Relaxed structures: W2S3Te

In W2S3Te, every W atom was replaced by Nb or Mo. Each began in the structure of W2S3Te, and the atoms and the lattice relaxed within its symmetry.

Mo2S3Te (Pmn21), relaxed in PBE+D3(BJ):
{"group": "Pmn2_1", "cell": {"a": 3.235, "b": 5.565, "c": 12.691}, "sites": [["Mo", "2a", 0, 0.0943, 0.2565], ["Mo", "2a", 0, 0.4184, 0.7553], ["S", "2a", 0, 0.081, 0.8732], ["S", "2a", 0, 0.4209, 0.1337], ["S", "2a", 0, 0.4249, 0.3788], ["Te", "2a", 0, 0.0786, 0.6026]]}
